Computed properties of Mg6Pd8PbAs (P2/m)

Mg6Pd8PbAs was derived from Mg3Pd4Sb (R-3m) by replacing 50% of the Sb by As in an ordered pattern, then replacing Sb by Pb.

How was it computed?
r2SCAN: meta-GGA DFT (VASP), gave the structure
PET-OMAD-S: machine-learned potential, relaxed for itself

Computing times, on virtual CPUs of a shared Intel Xeon server
Method | k-points | One run
r2SCAN (VASP) | 8×5×5 | 3.7 min on 12 CPUs
MS-B86bl (VASP) | 8×5×5 | 3.9 min on 6 CPUs
PET-OMAD-S | n/a | under 1 s on 1 CPU
One run is the wall time to compute the 16-atom cell from scratch, at fixed geometry with those k-points, plus any analysis of its bands, orbitals and charges, which differs between methods.

The density of states is a broadened average over interpolated bands, and can be 20% or more from the value at the Fermi level itself.

Where are the atoms?
The crystal is monoclinic (P2/m). Its primitive cell in POSCAR format:
Mg6Pd8PbAs
1.0
-4.467 0 0
0 -7.8739 -0.0458
0 2.7085 7.3721
Mg Pd As Pb
6 8 1 1
Direct
0 0 0
0.5 0 0.5
0 0.7568 0.2508
0.5 0.7579 0.7507
0.5 0.2421 0.2493
0 0.2432 0.7492
0 0.3701 0.1445
0.5 0.3764 0.6134
0.5 0.6236 0.3866
0 0.6299 0.8555
0.5 0.1193 0.8739
0 0.1291 0.3791
0 0.8709 0.6209
0.5 0.8807 0.1261
0 0.5 0.5
0.5 0.5 0

What does the calculation predict?
Method | Formation energy (eV/atom) | Volume per atom (Å³) | Bulk modulus (GPa) | Density of states within 0.4 eV of E_F (states/eV per atom)
r2SCAN | −0.614 | 16.17 | n/a | 0.36
PET-OMAD-S | −0.596 | 15.96 | 105 | n/a

It has no band gap in r2SCAN.

What is known of its stability?
At 0 K, PET-OMAD-S finds no imaginary vibration in a supercell of 32 atoms.